Relaxed structures: TaW2Ge2Si4

Films of TaW2Ge2Si4 with (010) faces were cut to different thicknesses. Each has the bulk's composition, and bare surfaces. Indices refer to the conventional cell of the ordered crystal (Cm). The in-plane lattice was held at the bulk's, and all atoms relaxed.

The (010) surface of TaW2Ge2Si4 (Cm), 4.6 Å film, relaxed in PBEsol (GPAW):
18
Lattice="12.2085 -0.0001 0 -0.8515 4.5567 0 0 0 15.3027" pbc="T T F"
Ge 3.987 4.425 6.031
Ge 7.484 0.353 6.136
Si 2.868 1.597 6.311
Si 0.44 1.198 6.474
W 5.582 2.345 6.607
Si 8.256 2.876 6.565
Si 11.029 3.236 6.629
W 1.374 3.702 6.745
Ta 10.085 0.772 6.969
Ta 3.555 3.051 8.334
W 7.904 1.423 8.558
W 12.112 0.067 8.696
Si 2.578 0.598 8.738
Si 5.351 0.958 8.674
Si 6.119 3.476 8.829
Si 8.547 3.876 8.992
Ge 0.954 2.632 9.166
Ge 10.517 2.146 9.271

The (010) surface of TaW2Ge2Si4 (Cm), 6.9 Å film, relaxed in PBEsol (GPAW):
27
Lattice="12.2085 -0.0001 0 -0.8515 4.5567 0 0 0 17.6054" pbc="T T F"
Ge 7.388 0.335 6.31
Ge 3.899 4.267 6.262
Si 0.471 1.198 6.445
Si 3.006 1.784 6.479
Si 11.046 3.335 6.481
Ta 10.072 0.733 6.557
Si 8.238 2.754 6.594
W 5.615 2.299 6.697
W 1.34 3.805 6.684
W 12.182 0.011 8.803
Si 2.643 0.48 8.803
Si 5.289 1.004 8.803
W 7.841 1.501 8.803
Ge 10.444 2.036 8.803
Ge 0.895 2.504 8.803
Ta 3.559 3.04 8.803
Si 6.145 3.544 8.803
Si 8.705 4.098 8.803
W 5.615 2.299 10.909
W 1.34 3.805 10.921
Ta 10.072 0.733 11.048
Si 8.238 2.754 11.011
Si 3.006 1.784 11.127
Si 11.046 3.335 11.124
Si 0.471 1.198 11.16
Ge 7.388 0.335 11.296
Ge 3.899 4.267 11.343

The (010) surface of TaW2Ge2Si4 (Cm), 9.2 Å film, relaxed in PBEsol (GPAW):
36
Lattice="12.2085 -0.0001 0 -0.8515 4.5567 0 0 0 19.9081" pbc="T T F"
Ge 7.381 0.314 6.296
Ge 3.899 4.238 6.294
Ta 10.07 0.748 6.47
Si 0.486 1.214 6.461
Si 3.001 1.79 6.489
Si 8.235 2.757 6.54
Si 11.036 3.352 6.495
W 5.637 2.274 6.66
W 1.323 3.811 6.702
Ge 10.452 2.034 8.741
Si 8.712 4.084 8.731
W 12.193 0.012 8.842
Si 2.641 0.494 8.842
Si 5.273 1.012 8.79
W 7.851 1.527 8.799
Ge 0.894 2.516 8.839
Ta 3.533 3.025 8.816
Si 6.128 3.528 8.762
Ge 7.424 0.238 11.069
Ta 10.063 0.747 11.092
Si 0.449 1.25 11.146
W 5.663 2.291 11.066
Si 8.319 2.772 11.066
Si 10.952 3.29 11.118
W 1.321 3.805 11.109
Si 3.033 1.806 11.177
Ge 3.922 4.312 11.168
W 7.853 1.533 13.206
W 11.315 4.552 13.248
Si 2.556 0.479 13.368
Si 5.357 1.074 13.413
Ta 3.54 3.026 13.438
Si 6.165 3.493 13.447
Si 8.679 4.069 13.419
Ge 10.429 1.959 13.615
Ge 0.851 2.593 13.612
